Crystal record: ZrCo3 (Pm-3m)

ZrCo3 was derived from ZrIr3 (Pm-3m) by replacing Ir by Co.

Method
PBEsol: plane-wave DFT (VASP), gave the structure
SevenNet-l3i5: machine-learned potential, relaxed for itself
r2SCAN: meta-GGA DFT (VASP), relaxed for itself

Computing times, on virtual CPUs of a shared Intel Xeon server
Method | k-points | One run
PBEsol (VASP) | 9×9×9 | 35 s on 1 CPU
r2SCAN (VASP) | 9×9×9 | 3 min on 1 CPU
SevenNet-l3i5 | n/a | under 1 s on 1 CPU
One run is the wall time to compute the 4-atom cell from scratch, at fixed geometry with those k-points, plus any analysis of its bands, orbitals and charges, which differs between methods.

The density of states is a broadened average over interpolated bands, and can be 20% or more from the value at the Fermi level itself. Bulk ZrCo3 was computed with parallel spins. At its relaxed geometry under PBEsol, the lower of two antiparallel starts ends about 20 meV per magnetic atom higher, and no other order was tried.

Structure
{"space_group": "Pm-3m (No. 221)", "abc_angstrom": [3.684, 3.684, 3.684], "angles": [90, 90, 90], "sites": [["Zr", "1a", 0, 0, 0], ["Co", "3c", 0, 0.5, 0.5]]}

Properties
Formation energy (eV/atom): PBEsol gives −0.171, SevenNet-l3i5 gives −0.222
Spin moment per atom (μB): PBEsol gives 0.64, r2SCAN gives 0.67
Volume per atom (Å³): PBEsol gives 12.50, SevenNet-l3i5 gives 13.22, r2SCAN gives 12.90
Bulk modulus (GPa): PBEsol gives 193, SevenNet-l3i5 gives 180
Density of states at E_F (states/eV per atom): PBEsol gives 1.28, r2SCAN gives 0.99
Shear modulus (GPa): PBEsol gives 77, SevenNet-l3i5 gives 43
Debye temperature from elasticity (K): PBEsol gives 422, SevenNet-l3i5 gives 320

It has no band gap in PBEsol, and the states at the Fermi level are mainly Co d. All-electron LDA in the program Elk has no result, as it failed a test of convergence.

Experiment
A sample of this composition has been made, with a cell that fits Fd-3m (quoted by Stückler et al., 2023).

Stability
At 0 K, PBEsol finds no imaginary vibration at the zone centre, though r2SCAN finds it unstable against strain.